Relaxed structures: Zn2CdS3

Films of Zn2CdS3 with (100) faces were cut to different thicknesses. Each has the bulk's composition, and bare surfaces. Indices refer to the conventional cell of the ordered crystal (Cmc21). The in-plane lattice was held at the bulk's, and all atoms relaxed.

The (100) surface of Zn2CdS3 (Cmc21), 5.9 Å film, relaxed in r2SCAN (VASP):
12
Lattice="6.7997 0 0 0 6.3964 0 0 0 17.2218" pbc="T T F"
S 4.586 0.903 6.419
S 2.214 4.101 6.419
Zn 4.099 3.02 6.969
Zn 2.7 6.218 6.969
Cd 5.651 0.156 8.611
S 1.345 0.755 8.611
Cd 1.149 3.354 8.611
S 5.454 3.953 8.611
Zn 4.099 3.02 10.253
Zn 2.7 6.218 10.253
S 4.586 0.903 10.803
S 2.214 4.101 10.803

The (100) surface of Zn2CdS3 (Cmc21), 5.9 Å film, relaxed in PBE (VASP):
12
Lattice="6.866 0 0 0 6.4636 0 0 0 17.2218" pbc="T T F"
S 4.624 0.914 6.404
S 2.242 4.146 6.404
Zn 4.146 3.055 6.961
Zn 2.72 6.287 6.961
Cd 5.694 0.147 8.611
S 1.339 0.763 8.611
Cd 1.172 3.378 8.611
S 5.527 3.995 8.611
Zn 4.146 3.055 10.261
Zn 2.72 6.287 10.261
S 4.624 0.914 10.817
S 2.242 4.146 10.817

The (100) surface of Zn2CdS3 (Cmc21), 11.9 Å film, relaxed in r2SCAN (VASP):
24
Lattice="6.7997 0 0 0 6.3964 0 0 0 23.1639" pbc="T T F"
S 4.538 0.873 6.434
S 2.262 4.072 6.434
Zn 4.116 2.981 7.067
Zn 2.684 6.179 7.067
Cd 5.636 0.07 8.552
Cd 1.164 3.268 8.552
S 1.301 0.706 8.654
S 5.498 3.904 8.654
Zn 2.292 0.039 10.677
S 4.475 0.89 10.701
Zn 4.508 3.237 10.677
S 2.325 4.088 10.701
Zn 5.692 0.039 12.487
S 1.075 0.89 12.463
Zn 1.108 3.237 12.487
S 5.725 4.088 12.463
S 4.701 0.706 14.51
S 2.099 3.904 14.51
Cd 2.236 0.07 14.612
Cd 4.564 3.268 14.612
Zn 0.716 2.981 16.097
Zn 6.084 6.179 16.097
S 1.138 0.873 16.73
S 5.662 4.072 16.73

The (100) surface of Zn2CdS3 (Cmc21), 11.9 Å film, relaxed in PBE (VASP):
24
Lattice="6.866 0 0 0 6.4636 0 0 0 23.1639" pbc="T T F"
S 4.584 0.883 6.381
S 2.282 4.115 6.381
Zn 4.157 3.013 7.014
Zn 2.709 6.245 7.014
Cd 5.694 0.066 8.513
Cd 1.172 3.298 8.513
S 1.312 0.716 8.621
S 5.554 3.948 8.621
Zn 2.323 0.041 10.665
S 4.529 0.898 10.686
Zn 4.543 3.273 10.665
S 2.337 4.129 10.686
Zn 5.756 0.041 12.499
S 1.096 0.898 12.478
Zn 1.11 3.273 12.499
S 5.77 4.129 12.478
S 4.745 0.716 14.543
S 2.121 3.948 14.543
Cd 2.261 0.066 14.65
Cd 4.605 3.298 14.65
Zn 0.724 3.013 16.15
Zn 6.142 6.245 16.15
S 1.151 0.883 16.783
S 5.715 4.115 16.783

The (100) surface of Zn2CdS3 (Cmc21), 17.8 Å film, relaxed in r2SCAN (VASP):
36
Lattice="6.7997 0 0 0 6.3964 0 0 0 29.106" pbc="T T F"
S 4.545 0.836 6.459
S 2.254 4.034 6.459
Zn 4.108 2.941 7.086
Zn 2.691 6.139 7.086
Cd 5.637 0.05 8.59
Cd 1.163 3.248 8.59
S 1.306 0.683 8.665
S 5.494 3.882 8.665
Zn 2.295 0.033 10.689
S 4.475 0.884 10.736
Zn 4.504 3.231 10.689
S 2.324 4.082 10.736
Zn 5.686 0.042 12.542
S 1.06 0.898 12.46
Zn 1.114 3.24 12.542
S 5.74 4.097 12.46
Cd 2.223 0.045 14.553
S 4.686 0.698 14.553
Cd 4.577 3.243 14.553
S 2.114 3.896 14.553
Zn 5.686 0.042 16.564
S 1.06 0.898 16.646
Zn 1.114 3.24 16.564
S 5.74 4.097 16.646
Zn 2.295 0.033 18.417
S 4.475 0.884 18.37
Zn 4.504 3.231 18.417
S 2.324 4.082 18.37
S 1.306 0.683 20.441
S 5.494 3.882 20.441
Cd 5.637 0.05 20.516
Cd 1.163 3.248 20.516
Zn 4.108 2.941 22.02
Zn 2.691 6.139 22.02
S 4.545 0.836 22.647
S 2.254 4.034 22.647

The (100) surface of Zn2CdS3 (Cmc21), 17.8 Å film, relaxed in PBE (VASP):
36
Lattice="6.866 0 0 0 6.4636 0 0 0 29.106" pbc="T T F"
S 4.585 0.866 6.381
S 2.281 4.098 6.381
Zn 4.157 2.997 7.008
Zn 2.709 6.229 7.008
Cd 5.689 0.053 8.52
Cd 1.177 3.285 8.52
S 1.309 0.702 8.61
S 5.557 3.934 8.61
Zn 2.322 0.025 10.647
Zn 4.544 3.256 10.647
S 4.526 0.883 10.693
S 2.34 4.115 10.693
S 1.078 0.892 12.446
S 5.788 4.123 12.446
Zn 5.747 0.029 12.524
Zn 1.119 3.26 12.524
Cd 2.253 0.029 14.553
S 4.73 0.697 14.553
Cd 4.613 3.261 14.553
S 2.136 3.929 14.553
Zn 5.747 0.029 16.582
Zn 1.119 3.26 16.582
S 1.078 0.892 16.66
S 5.788 4.123 16.66
S 4.526 0.883 18.413
S 2.34 4.115 18.413
Zn 2.322 0.025 18.459
Zn 4.544 3.256 18.459
S 1.309 0.702 20.496
S 5.557 3.934 20.496
Cd 5.689 0.053 20.586
Cd 1.177 3.285 20.586
Zn 4.157 2.997 22.098
Zn 2.709 6.229 22.098
S 4.585 0.866 22.725
S 2.281 4.098 22.725
